Ba2Zn3Sn (Pmm2)

Ba2Zn3Sn was derived from Ba2Ga3Sn (Pmm2) by replacing Ga by Zn.

How was it computed?
Our DFT code relaxed the cell in PBEsol, with our DFT code's soft PAW datasets, plane waves to 420 eV, Gaussian smearing of 0.1 eV. A copy was also relaxed with the machine-learned potential PET-OMat-S.

Computing times, on virtual CPUs of a shared AMD EPYC server
Method | k-points | One run
PBEsol (our DFT code) | 8×8×5 | 75 s on 1 CPU
rSCAN (VASP) | 8×8×5 | not given
HSE06 (our DFT code) | 7×7×4 | 1.8 min on 4 CPUs
PET-OMat-S | n/a | under 1 s on 1 CPU
One run is the wall time to compute the 6-atom cell from scratch, at fixed geometry with those k-points, plus any analysis of its bands, orbitals and charges, which differs between methods.

The plasma energy is the unscreened one, from the bands' slopes on the Fermi surface, which was sampled on a fine grid of its own, and not on the k-mesh. It is not the plasmon's energy, which is shifted by transitions between bands. Among metals that have been measured, Drude fits to optical data mostly come within 10% of such values for simple and noble metals. They are up to about 40% lower for transition metals and their compounds, and lower still for strongly correlated ones. The mean over directions is a root mean square. The resistivity is only the part that phonons cause in a perfect, ordered crystal, by the Boltzmann equation with harmonic phonons and no thermal expansion. In tests, half of 74 compounds measured 1.1 to 2 times r2SCAN's value, or 1.2 to 2.1 times PBEsol's, in part from their defects. A quarter measured more, carbides often several times as much, and a few about a third less than was computed. The mean over directions is the inverse of the mean conductivity, and is near a polycrystal's value.

Where are the atoms?
data_Ba2Zn3Sn
_symmetry_space_group_name_H-M 'Pmm2'
_symmetry_Int_Tables_number 25
_cell_length_a 4.529
_cell_length_b 4.768
_cell_length_c 8.035
_cell_angle_alpha 90
_cell_angle_beta 90
_cell_angle_gamma 90
loop_
_atom_site_label
_atom_site_fract_x
_atom_site_fract_y
_atom_site_fract_z
Zn1 0 0.5 0.3324
Zn2 0 0.5 0.6543
Zn3 0.5 0.5 0.1701
Sn1 0.5 0.5 0.8305
Ba1 0 0 0.9957
Ba2 0.5 0 0.4973

What is known of its stability?
At 0 K, PBEsol finds no imaginary vibration in a supercell of 72 atoms.

What does the calculation predict?
Property | Method and value
Formation energy (eV/atom) | PBEsol gives −0.321, PET-OMat-S gives −0.344
Volume per atom (Å³) | PBEsol gives 28.92, PET-OMat-S gives 31.26
Resistivity from phonons at 300 K (mean over directions), in μΩ cm | PBEsol gives 71
Drude plasma energy (mean over directions), in eV | PBEsol gives 2.93

It has no band gap in PBEsol. It has none in HSE06 either.